Tetragonal BaAl2SnO6 from first principles

BaAl2SnO6 was derived from BaAl2ZrO6 (I-42m; itself made from LaAlO3 by substitution) by replacing Zr by Sn.

Method
VASP relaxed the cell in PBEsol, with PBE PAW potentials (O, Al, Sn_d, Ba_sv), a 520 eV cutoff, Gaussian smearing of 0.02 eV. That geometry also served for the hybrid HSE06@PBE (GPAW). A copy was also relaxed with the machine-learned potential SevenNet-0.

Computing times, on virtual CPUs of a shared server
Method | k-points | One run
PBEsol (VASP) | 6×6×6 | not given
HSE06@PBE (GPAW) | 4×4×4 | 4 min on 4 CPUs
SevenNet-0 | n/a | under 1 s on 1 CPU
One run is the wall time to compute the 10-atom cell from scratch, at fixed geometry with those k-points, plus any analysis of its bands, orbitals and charges, which differs between methods.

A machine-learned potential finds that this structure, once disturbed, distorts and gains at least 54 meV per atom.

Properties
Band gap (eV): PBEsol gives 0.79, HSE06@PBE gives 2.29
Formation energy (eV/atom): PBEsol gives −2.458, SevenNet-0 gives −2.353
Volume per atom (Å³): PBEsol gives 10.96, SevenNet-0 gives 11.41
Harmonic-mean electron mass (m_e): PBEsol gives 0.239
Harmonic-mean hole mass (m_e): PBEsol gives 0.97

In PBEsol the gap is direct; the valence edge is mainly O p; the conduction edge is mainly O p and Sn s.

Stability
At 0 K, SevenNet-0 finds it unstable, with imaginary vibration at the zone centre (down to 189i cm⁻¹).

Structure
The crystal is tetragonal (I-42m). Its primitive cell in extended XYZ format, in Å:
10
Lattice="-2.6996 2.6996 3.7611 2.6996 -2.6996 3.7611 2.6996 2.6996 -3.7611" pbc="T T T"
O 1.703 1.703 1.569
O 0.996 0.996 5.33
O 0.996 -0.996 2.192
O -0.996 0.996 2.192
O 0 2.7 0
O 2.7 0 0
Al 0 2.7 1.881
Al 2.7 0 1.881
Sn 0 0 3.761
Ba 0 0 0

Al has 6 O at 1.88 to 2.00 Å; Sn has 4 O at 2.11 Å.